Relaxed structures: BaCaNb2O6

Shear strain was applied to BaCaNb2O6 between [001] and [110]. The strain is the decrease of the right angle between them, in hundredths of a radian. Only the atoms relaxed in the strained cells.

BaCaNb2O6 (P4/mmm), unstable to distortion according to a learned potential, relaxed in r2SCAN:
{"group": "P4/mmm", "cell": {"a": 4.052, "c": 8.074}, "sites": [["Ba", "1b", 0, 0, 0.5], ["Ca", "1a", 0, 0, 0], ["Nb", "2h", 0.5, 0.5, 0.2441], ["O", "1c", 0.5, 0.5, 0], ["O", "1d", 0.5, 0.5, 0.5], ["O", "4i", 0, 0.5, 0.2387]]}

BaCaNb2O6 (P4/mmm), unstable to distortion according to a learned potential, relaxed in r2SCAN+D3(BJ)-ATM:
{"group": "P4/mmm", "cell": {"a": 4.044, "c": 8.057}, "sites": [["Ba", "1b", 0, 0, 0.5], ["Ca", "1a", 0, 0, 0], ["Nb", "2h", 0.5, 0.5, 0.2442], ["O", "1c", 0.5, 0.5, 0], ["O", "1d", 0.5, 0.5, 0.5], ["O", "4i", 0, 0.5, 0.2386]]}

BaCaNb2O6 (P4/mmm), +1.8% shear strain between [001] and [110], relaxed in r2SCAN:
{"group": "C2/m", "cell": {"a": 5.731, "b": 5.731, "c": 8.075, "beta": 91.03}, "sites": [["Ba", "2c", 0, 0, 0.5], ["Ca", "2a", 0, 0, 0], ["Nb", "4i", 0.002, 0.5, 0.7559], ["O", "2b", 0, 0.5, 0], ["O", "2d", 0, 0.5, 0.5], ["O", "8j", 0.2476, 0.2492, 0.2387]]}

BaCaNb2O6 (P4/mmm), +1.8% shear strain between [001] and [110], relaxed in PBEsol:
{"group": "C2/m", "cell": {"a": 5.701, "b": 5.701, "c": 8.032, "beta": 91.03}, "sites": [["Ba", "2c", 0, 0, 0.5], ["Ca", "2a", 0, 0, 0], ["Nb", "4i", 0.0021, 0.5, 0.7551], ["O", "2b", 0, 0.5, 0], ["O", "2d", 0, 0.5, 0.5], ["O", "8j", 0.2474, 0.2492, 0.2399]]}

BaCaNb2O6 (P4/mmm), +3.6% shear strain between [001] and [110], relaxed in r2SCAN:
{"group": "C2/m", "cell": {"a": 5.732, "b": 5.731, "c": 8.076, "beta": 92.06}, "sites": [["Ba", "2c", 0, 0, 0.5], ["Ca", "2a", 0, 0, 0], ["Nb", "4i", 0.0039, 0.5, 0.7559], ["O", "2b", 0, 0.5, 0], ["O", "2d", 0, 0.5, 0.5], ["O", "8j", 0.2452, 0.2484, 0.2388]]}

BaCaNb2O6 (P4/mmm), +3.6% shear strain between [001] and [110], relaxed in PBEsol:
{"group": "C2/m", "cell": {"a": 5.702, "b": 5.701, "c": 8.033, "beta": 92.06}, "sites": [["Ba", "2c", 0, 0, 0.5], ["Ca", "2a", 0, 0, 0], ["Nb", "4i", 0.0042, 0.5, 0.7551], ["O", "2b", 0, 0.5, 0], ["O", "2d", 0, 0.5, 0.5], ["O", "8j", 0.2447, 0.2484, 0.24]]}

BaCaNb2O6 (P4/mmm), +5.4% shear strain between [001] and [110], relaxed in r2SCAN:
{"group": "C2/m", "cell": {"a": 5.733, "b": 5.731, "c": 8.077, "beta": 93.09}, "sites": [["Ba", "2c", 0, 0, 0.5], ["Ca", "2a", 0, 0, 0], ["Nb", "4i", 0.0057, 0.5, 0.756], ["O", "2b", 0, 0.5, 0], ["O", "2d", 0, 0.5, 0.5], ["O", "8j", 0.2428, 0.2476, 0.2389]]}

BaCaNb2O6 (P4/mmm), +5.4% shear strain between [001] and [110], relaxed in PBEsol:
{"group": "C2/m", "cell": {"a": 5.703, "b": 5.701, "c": 8.034, "beta": 93.09}, "sites": [["Ba", "2c", 0, 0, 0.5], ["Ca", "2a", 0, 0, 0], ["Nb", "4i", 0.0062, 0.5, 0.7552], ["O", "2b", 0, 0.5, 0], ["O", "2d", 0, 0.5, 0.5], ["O", "8j", 0.2422, 0.2476, 0.2401]]}

BaCaNb2O6 (P4/mmm), +5.4% shear strain between [001] and [110], relaxed in r2SCAN+D3(BJ)-ATM:
{"group": "C2/m", "cell": {"a": 5.722, "b": 5.72, "c": 8.06, "beta": 93.09}, "sites": [["Ba", "2c", 0, 0, 0.5], ["Ca", "2a", 0, 0, 0], ["Nb", "4i", 0.0056, 0.5, 0.7559], ["O", "2b", 0, 0.5, 0], ["O", "2d", 0, 0.5, 0.5], ["O", "8j", 0.243, 0.2476, 0.2389]]}
